GdPSe (P21/m)

GdPSe was built from YPSe (P21/m) by replacing Y by Gd.

Method
VASP relaxed the cell in PBEsol, with PBE PAW potentials (P, Se, Gd), a 500 eV cutoff, Gaussian smearing of 0.1 eV. A copy was also relaxed with the machine-learned potential PET-OMat-S and r2SCAN (VASP).

Computing times, on virtual CPUs of a shared Intel Xeon server
Method | k-points | One run
PBEsol (VASP) | 10×10×4 | 4.7 min on 12 CPUs
r2SCAN (VASP) | 10×10×4 | 14 min on 16 CPUs
HSE06 (VASP) | 5×6×3 | 33 min on 16 CPUs
PET-OMat-S | n/a | under 1 s on 1 CPU
One run is the wall time to compute the 6-atom cell from scratch, at fixed geometry with those k-points, plus any analysis of its bands, orbitals and charges, which differs between methods.

The formation energy's elemental references include orthorhombic P. PBEsol: Without U the 4f levels lie too near the Fermi level. r2SCAN: Without U the 4f levels lie too near the Fermi level. The spins were started parallel, and another order may lie lower.

Structure
data_GdPSe
_symmetry_space_group_name_H-M 'P21/m'
_symmetry_Int_Tables_number 11
_cell_length_a 3.88
_cell_length_b 3.754
_cell_length_c 8.595
_cell_angle_alpha 90
_cell_angle_beta 91.75
_cell_angle_gamma 90
loop_
_atom_site_label
_atom_site_fract_x
_atom_site_fract_y
_atom_site_fract_z
P1 0.6847 0.75 0.0069
Se1 0.7424 0.25 0.375
Gd1 0.2319 0.75 0.2688

Properties
Property | PBEsol | PET-OMat-S | r2SCAN
Formation energy (eV/atom) | −1.494 | −1.434 | −1.593
Spin moment per atom (μB) | 2.33 | n/a | 2.33
Volume per atom (Å³) | 20.86 | 21.94 | 21.84
Bulk modulus (GPa) | n/a | 71 | n/a

It has no band gap in PBEsol. r2SCAN-L in the program VASP has no result, as it failed a test of convergence.

Stability
At 0 K, PET-OMat-S finds no imaginary vibration in a supercell of 24 atoms.